Relaxed structures: In2AlGaS4

In In2AlGaS4, every In atom was replaced by Li or Tl. Each began in the structure of In2AlGaS4, and the atoms and the lattice relaxed within its symmetry.

In2AlGaS4 (I-42m), relaxed in LDA (GPAW):
{"group": "I-42m", "cell": {"a": 7.67, "c": 5.796}, "sites": [["Al", "2b", 0, 0, 0.5], ["Ga", "2a", 0, 0, 0], ["In", "4d", 0, 0.5, 0.25], ["S", "8i", 0.1608, 0.1608, 0.7455]]}

In2AlGaS4 (I-42m), relaxed in rMS-RPBEl (VASP):
{"group": "I-42m", "cell": {"a": 8.041, "c": 5.941}, "sites": [["Al", "2b", 0, 0, 0.5], ["Ga", "2a", 0, 0, 0], ["In", "4d", 0, 0.5, 0.25], ["S", "8i", 0.1526, 0.1526, 0.7467]]}

In2AlGaS4 (I-42m), relaxed in vdW-DF (SIESTA):
{"group": "I-42m", "cell": {"a": 8.216, "c": 6.129}, "sites": [["Al", "2b", 0, 0, 0.5], ["Ga", "2a", 0, 0, 0], ["In", "4d", 0, 0.5, 0.25], ["S", "8i", 0.1519, 0.1519, 0.744]]}

Tl2AlGaS4 (I-42m), unstable to distortion according to a learned potential, relaxed in r2SCAN (our DFT code):
{"group": "I-42m", "cell": {"a": 8.139, "c": 6.049}, "sites": [["Al", "2b", 0, 0, 0.5], ["Ga", "2a", 0, 0, 0], ["S", "8i", 0.1486, 0.1486, 0.7471], ["Tl", "4d", 0, 0.5, 0.25]]}

Tl2AlGaS4 (I-42m), unstable to distortion according to a learned potential, relaxed in PBEsol (our DFT code):
{"group": "I-42m", "cell": {"a": 8.001, "c": 6.002}, "sites": [["Al", "2b", 0, 0, 0.5], ["Ga", "2a", 0, 0, 0], ["S", "8i", 0.1521, 0.1521, 0.7474], ["Tl", "4d", 0, 0.5, 0.25]]}

Tl2AlGaS4 (I-42m), unstable to distortion according to a learned potential, relaxed in LDA (GPAW):
{"group": "I-42m", "cell": {"a": 7.862, "c": 5.913}, "sites": [["Al", "2b", 0, 0, 0.5], ["Ga", "2a", 0, 0, 0], ["S", "8i", 0.1555, 0.1555, 0.7458], ["Tl", "4d", 0, 0.5, 0.25]]}

Tl2AlGaS4 (I-42m), unstable to distortion according to a learned potential, relaxed in r2SCAN+SOC (our DFT code):
{"group": "I-42m", "cell": {"a": 8.113, "c": 6.019}, "sites": [["Al", "2b", 0, 0, 0.5], ["Ga", "2a", 0, 0, 0], ["S", "8i", 0.1494, 0.1494, 0.7471], ["Tl", "4d", 0, 0.5, 0.25]]}

Tl2AlGaS4 (I-42m), unstable to distortion according to a learned potential, relaxed in rMS-RPBEl (VASP):
{"group": "I-42m", "cell": {"a": 8.306, "c": 6.13}, "sites": [["Al", "2b", 0, 0, 0.5], ["Ga", "2a", 0, 0, 0], ["S", "8i", 0.1458, 0.1458, 0.7467], ["Tl", "4d", 0, 0.5, 0.25]]}

Tl2AlGaS4 (I-42m), unstable to distortion according to a learned potential, relaxed in HSE06 (our DFT code):
{"group": "I-42m", "cell": {"a": 8.185, "c": 6.102}, "sites": [["Al", "2b", 0, 0, 0.5], ["Ga", "2a", 0, 0, 0], ["S", "8i", 0.147, 0.147, 0.7468], ["Tl", "4d", 0, 0.5, 0.25]]}

Tl2AlGaS4 (I-42m), unstable to distortion according to a learned potential, relaxed in vdW-DF (SIESTA):
{"group": "I-42m", "cell": {"a": 8.415, "c": 6.326}, "sites": [["Al", "2b", 0, 0, 0.5], ["Ga", "2a", 0, 0, 0], ["S", "8i", 0.1465, 0.1465, 0.744], ["Tl", "4d", 0, 0.5, 0.25]]}
